TaNb3Ti2C6 (C2/m)

The starting structure is that of TiNbC2 (R-3m), with 1/3 of the Ti replaced by Ta in one ordered arrangement.

Structure relaxed by r2SCAN in the program VASP. Also run on that structure: HLE17 (VASP). Relaxed separately: PBEsol (GPAW) and the machine-learned potential MACE-MPA-0.

Computing times, on virtual CPUs of a shared Intel Xeon server
Method | k-points | One run
r2SCAN (VASP) | 10×10×4 | not given
r2SCAN (GPAW) | 10×10×4 | 10 min on 8 CPUs
PBEsol (GPAW) | 10×10×4 | 4 min on 8 CPUs
HLE17 (VASP) | 10×10×4 | not given
MACE-MPA-0 | n/a | under 1 s on 1 CPU
One run is the wall time to compute the 12-atom cell from scratch, at fixed geometry with those k-points, plus any analysis of its bands, orbitals and charges, which differs between methods.

The formation energy's elemental references include diamond-cubic C. HLE17 is the meta-GGA TPSS with its exchange raised by a quarter and its correlation halved, for band gaps. The density of states is a broadened average over interpolated bands, and can be 20% or more from the value at the Fermi level itself.

Monoclinic, C2/m (No. 12), with a = 10.398 Å, b = 3.136 Å, c = 8.872 Å, β = 115.3°
C 4i (0.6656, 0, 0.085), 4i (0.3305, 0, 0.417), 4i (0.0024, 0, 0.250)
Ti 4i (0.3328, 0, 0.662)
Nb 4i (0.3326, 0, 0.171), 2c (0, 0, 1/2)
Ta 2a (0, 0, 0)

Formation energy (eV/atom): r2SCAN gives −0.853, PBEsol gives −0.771, MACE-MPA-0 gives −0.707
Volume per atom (Å³): r2SCAN gives 10.89, PBEsol gives 10.65, MACE-MPA-0 gives 10.96
Bulk modulus (GPa): MACE-MPA-0 gives 314
Density of states within 0.4 eV of E_F (states/eV per atom): r2SCAN gives 0.32, PBEsol gives 0.33, HLE17 gives 0.37

It has no band gap in r2SCAN, and the states at the Fermi level are mainly Nb d and Ti d.

At 0 K, MACE-MPA-0 finds no imaginary vibration in a supercell of 48 atoms.